Crystal record: Fe3Co3Mn2 (Fmmm)

This crystal was built from Fe3Co3Pd2 (Fmmm; itself made from Fe5Co3 by substitution) by replacing Pd by Mn.

Method
Our DFT code relaxed the cell in PBEsol, with our DFT code's soft PAW datasets, plane waves to 420 eV, Gaussian smearing of 0.1 eV. That geometry also served for the hybrid HSE06 (our DFT code). A copy was also relaxed with the machine-learned potential SevenNet-l3i5.

Computing times, on virtual CPUs of a shared AMD EPYC server
Method | k-points | One run
PBEsol (our DFT code) | 9×9×9 | 2.1 min on 1 CPU
HSE06 (our DFT code) | 7×7×7 | 92 s on 8 CPUs
RPA@PBEsol (VASP) | n/a | not given
SevenNet-l3i5 | n/a | under 1 s on 1 CPU
PBEsol+DMFT (w2dynamics) | 10×10×10 | not given
One run is the wall time to compute the 8-atom cell from scratch, at fixed geometry with those k-points, plus any analysis of its bands, orbitals and charges, which differs between methods. The RPA's time for a cell covers about twenty starts of its program, on the primitive cell and several k-meshes, which count as one run. DMFT's k-points and times are for primitive cells, which can have fewer atoms, and one run covers its bands and all the iterations of its loop.

The formation energy's elemental references include antiferromagnetic fcc Mn. HSE06 tends to make a metal's bands too wide and its moments too large, so a GGA is often nearer to measurement. The density of states is a broadened average over interpolated bands, and can be 20% or more from the value at the Fermi level itself. The spins were started parallel, and another order may lie lower. A review of the runs doubts the formation energy from HSE06 (our DFT code), as the result may owe much to the strain of another method's geometry.

Structure
{"space_group": "Fmmm (No. 69)", "abc_angstrom": [6.846, 6.937, 7.004], "angles": [90, 90, 90], "sites": [["Fe", "4a", 0, 0, 0], ["Fe", "8e", 0.25, 0.25, 0], ["Co", "8c", 0, 0.25, 0.25], ["Co", "4b", 0, 0, 0.5], ["Mn", "8d", 0.25, 0, 0.25]]}

Properties
Property | Method and value
Formation energy (eV/atom) | SevenNet-l3i5 gives −0.013
Spin moment per atom (μB) | HSE06 gives 2.69
Volume per atom (Å³) | SevenNet-l3i5 gives 10.92
Bulk modulus (GPa) | SevenNet-l3i5 gives 150
Density of states at E_F (states/eV per atom) | HSE06 gives 0.26

r2SCAN in our DFT code has no result, as it relaxes the crystal to another structure. Dynamical mean-field theory (PBEsol+DMFT in w2dynamics; U = 7.3 eV and J = 0.88 eV on Co d; U = 6.6 eV and J = 0.82 eV on Fe d; U = 6 eV and J = 0.76 eV on Mn d) describes the paramagnet at 600 K. Such results depend on U and J. The paramagnet is a metal whose quasiparticles are damped, so its mass enhancement is rough. It has a mass enhancement of 2.4 and unscreened d moments of up to 1.4 μB.

Stability
At 0 K, PBEsol finds no imaginary vibration at the zone centre. The RPA's numerical error is about 5 meV per atom in a crystal with a clear gap and 15 in one without (40 in a magnetic metal), or at times three times that, so it doesn't resolve smaller differences. Its formation energies count from magnetic elements whose own energies can be 0.1 to 0.2 eV per atom off. In RPA@PBEsol (VASP), at the PBEsol geometry and so with some strain energy, this crystal's formation energy from the elements is 0.013 eV/atom.